Relaxed structures: In5P3As2

The amount of Si in In5P3As2 was varied, by putting it in place of one In atom (site 2 of 3) in cells of 20 and 10 atoms. In each cell the atoms and the lattice relaxed.

Si substituting for In (site 2 of 3) in In5P3As2 (I-4m2), 10% Si, relaxed in PBEsol (Quantum ESPRESSO):
20
Lattice="-4.1906 4.2354 0 -4.1915 -4.2362 0 2.0957 2.1181 14.5635" pbc="T T T"
P -4.232 -2.115 1.323
P -4.15 2.114 1.323
In -2.096 -2.118 2.748
In -2.095 2.118 2.835
As -6.306 0.022 4.337
As -2.076 -0.023 4.337
In -4.191 0 5.866
In 0 0 5.938
P -4.196 -2.083 7.353
P -4.186 2.083 7.353
In -2.096 -2.118 8.799
In -2.095 2.118 8.81
As -1.961 -0.003 10.37
As -2.229 4.239 10.37
In -4.191 0 11.81
Si 0 0 11.755
P 0.002 1.941 12.977
P -4.192 2.294 12.977
In -2.096 -2.118 14.462
In -2.095 2.118 14.455

Si substituting for In (site 2 of 3) in In5P3As2 (I-4m2), 10% Si, relaxed in PBE (VASP):
20
Lattice="-4.2581 4.2825 0 -4.2584 -4.2828 0 2.1292 2.1414 14.8565" pbc="T T T"
P -4.298 -2.139 1.357
P -4.218 2.138 1.357
In -2.129 -2.141 2.81
In -2.129 2.141 2.887
As -6.404 0.019 4.428
As -2.113 -0.02 4.428
In -4.258 0 5.983
In 0 0 6.048
P -4.263 -2.107 7.5
P -4.254 2.107 7.5
In -2.129 -2.141 8.968
In -2.129 2.141 8.977
As -1.981 -0.002 10.581
As -2.277 4.285 10.581
In -4.258 0 12.023
Si 0 0 11.993
P 0.001 1.957 13.247
P -4.26 2.325 13.247
In -2.129 -2.141 14.756
In -2.129 2.141 14.751

Si substituting for In (site 2 of 3) in In5P3As2 (I-4m2), 10% Si, relaxed in LAK (VASP):
20
Lattice="-4.275 4.3193 0 -4.2572 -4.3018 0 2.1286 2.1509 14.8679" pbc="T T T"
P -4.3 -2.142 1.348
P -4.232 2.159 1.348
In -2.129 -2.151 2.825
In -2.137 2.16 2.891
As -6.419 0.029 4.438
As -2.113 -0.011 4.438
In -4.266 0.009 5.994
In 0 0 6.073
P -4.266 -2.108 7.514
P -4.266 2.125 7.514
In -2.129 -2.151 8.983
In -2.137 2.16 8.994
As -1.976 0.001 10.59
As -2.299 4.318 10.59
In -4.266 0.009 12.041
Si 0 0 12.006
P -0.002 1.957 13.234
P -4.273 2.363 13.234
In -2.137 2.16 14.741
In -2.129 -2.151 14.75

Si substituting for In (site 2 of 3) in In5P3As2 (I-4m2), 10% Si, relaxed in LDA (CP2K):
20
Lattice="-4.1632 4.2086 0 -4.1643 -4.2096 0 2.0821 2.1048 14.4764" pbc="T T T"
P -4.206 -2.101 1.317
P -4.121 2.1 1.317
In -2.082 -2.105 2.733
In -2.082 2.104 2.823
As -6.265 0.023 4.312
As -2.062 -0.024 4.312
In -4.164 -0.001 5.828
In 0 0 5.902
P -4.169 -2.07 7.309
P -4.158 2.069 7.309
In -2.082 -2.105 8.747
In -2.082 2.104 8.759
As -1.951 -0.003 10.306
As -2.213 4.212 10.306
In -4.164 -0.001 11.737
Si 0 0 11.681
P 0.002 1.928 12.898
P -4.165 2.281 12.898
In -2.082 -2.105 14.376
In -2.082 2.104 14.369

Si substituting for In (site 2 of 3) in In5P3As2 (I-4m2), 20% Si, spin-polarized, relaxed in PBEsol (Quantum ESPRESSO):
10
Lattice="0 -4.2595 0 -4.1611 0 0 2.0806 -2.1298 -14.1195" pbc="T T T"
P -2.081 -4.26 -12.932
In 0 -4.26 -11.461
As 0 -2.13 -9.928
In -2.081 -2.13 -8.353
P -2.081 -4.26 -6.918
In 0 -4.26 -5.454
As 0 -2.13 -3.911
Si -2.081 -2.13 -2.646
P -2.081 -4.26 -1.709
In 0 -4.26 -0.226

Si substituting for In (site 2 of 3) in In5P3As2 (I-4m2), 20% Si, spin-polarized, relaxed in PBE (VASP):
10
Lattice="0 -4.3067 0 -4.2136 0 0 2.1068 -2.1533 -14.4246" pbc="T T T"
P -2.107 -4.307 -13.203
In 0 -4.307 -11.706
As 0 -2.153 -10.14
In -2.107 -2.153 -8.538
P -2.107 -4.307 -7.071
In 0 -4.307 -5.581
As 0 -2.153 -3.998
Si -2.107 -2.153 -2.706
P -2.107 -4.307 -1.742
In 0 -4.307 -0.225

Si substituting for In (site 2 of 3) in In5P3As2 (I-4m2), 20% Si, spin-polarized, relaxed in LAK (VASP):
10
Lattice="0 -4.3039 0 -4.2243 0 0 2.1121 -2.1519 -14.5105" pbc="T T T"
P -2.112 -4.304 -13.277
In 0 -4.304 -11.778
As 0 -2.152 -10.201
In -2.112 -2.152 -8.595
P -2.112 -4.304 -7.112
In 0 -4.304 -5.613
As 0 -2.152 -4.016
Si -2.112 -2.152 -2.732
P -2.112 -4.304 -1.748
In 0 -4.304 -0.225

Si substituting for In (site 2 of 3) in In5P3As2 (I-4m2), 20% Si, spin-polarized, relaxed in LDA (CP2K):
10
Lattice="0 -4.2283 0 -4.1351 0 0 2.0676 -2.1141 -14.0542" pbc="T T T"
P -2.068 -4.228 -12.867
In 0 -4.228 -11.403
As 0 -2.114 -9.88
In -2.068 -2.114 -8.318
P -2.068 -4.228 -6.887
In 0 -4.228 -5.43
As 0 -2.114 -3.898
Si -2.068 -2.114 -2.641
P -2.068 -4.228 -1.697
In 0 -4.228 -0.221
